Relaxed structures: SrCo2O3

In SrCo2O3, the spins of the Co atoms were started parallel, alternating in sign from one plane of Co to the next, or absent. Indices refer to the conventional cell of the ordered crystal (Cmmm). The atoms, the lattice and the sizes of the moments relaxed in each state.

SrCo2O3 (Cmmm), spins ferromagnetic, unstable to distortion according to a learned potential, relaxed in PBE (Quantum ESPRESSO):
{"group": "Cmmm", "cell": {"a": 3.845, "b": 11.371, "c": 3.677}, "sites": [["Co", "4i", 0, 0.3376, 0], ["O", "2b", 0, 0.5, 0], ["O", "4i", 0, 0.1716, 0], ["Sr", "2d", 0, 0, 0.5]]}

SrCo2O3 (Cmmm), spins alternating (001) planes, relaxed in PBE (Quantum ESPRESSO):
{"group": "Cmmm", "cell": {"a": 3.863, "b": 11.359, "c": 3.687}, "sites": [["Co", "4i", 0, 0.3373, 0], ["O", "2b", 0, 0.5, 0], ["O", "4i", 0, 0.1703, 0], ["Sr", "2d", 0, 0, 0.5]]}

SrCo2O3 (Cmmm), no spin, relaxed in PBE (Quantum ESPRESSO):
{"group": "Cmmm", "cell": {"a": 3.692, "b": 11.628, "c": 3.699}, "sites": [["Co", "4i", 0, 0.339, 0], ["O", "2b", 0, 0.5, 0], ["O", "4i", 0, 0.1791, 0], ["Sr", "2d", 0, 0, 0.5]]}
